Trigonal BaCuTeO6 from first principles

BaCuTeO6 was built from BaCuTeO6 (P312) by rearranging the Cu and Te atoms into a pattern of space group P-31c.

We optimised the atoms and lattice with plane-wave r2SCAN in VASP, keeping the symmetry. For comparison we relaxed it with the machine-learned potential MACE-MPA-0.

Computing times, on virtual CPUs of a shared Intel Xeon server
Method | k-points | One run
r2SCAN (VASP) | 7×7×3 | not given
r2SCAN (GPAW) | 7×7×3 | 22 min on 8 CPUs
MS-PBEl (VASP) | 7×7×3 | not given
MACE-MPA-0 | n/a | under 1 s on 1 CPU
PBEsol+DMFT (w2dynamics) | 8×8×4 | not given
One run is the wall time to compute the 18-atom cell from scratch, at fixed geometry with those k-points, plus any analysis of its bands, orbitals and charges, which differs between methods. DMFT's k-points and times are for primitive cells, which can have fewer atoms, and one run covers its bands and all the iterations of its loop.

The density of states is a broadened average over interpolated bands, and can be 20% or more from the value at the Fermi level itself.

data_BaCuTeO6
_symmetry_space_group_name_H-M 'P-31c'
_symmetry_Int_Tables_number 163
_cell_length_a 5.14
_cell_length_b 5.14
_cell_length_c 11.562
_cell_angle_alpha 90
_cell_angle_beta 90
_cell_angle_gamma 120
loop_
_atom_site_label
_atom_site_fract_x
_atom_site_fract_y
_atom_site_fract_z
O1 0.3914 0.0028 0.3453
Cu1 0.3333 0.6667 0.25
Te1 0.6667 0.3333 0.25
Ba1 0 0 0

At 0 K, MACE-MPA-0 finds no imaginary vibration in a supercell of 72 atoms.

Property | r2SCAN | MACE-MPA-0
Formation energy (eV/atom) | −1.442 | −1.439
Volume per atom (Å³) | 14.69 | 15.34
Bulk modulus (GPa) | n/a | 80
Density of states within 0.4 eV of E_F (states/eV per atom) | 0.47 | n/a

It has no band gap in r2SCAN, and the states at the Fermi level are mainly O p and Cu d. The hybrid HSE06 in the program VASP has no result, as it failed a test of convergence. Dynamical mean-field theory (PBEsol+DMFT in w2dynamics; U = 9.4 eV and J = 0.98 eV on Cu d; a static U of 8 eV on O p and 2 eV on Te p) describes the paramagnet at 600 K. Such results depend on U and J, and some true Mott insulators stay metals. The paramagnet is a Fermi liquid. It has a mass enhancement of 1.3 and no large unscreened d moment.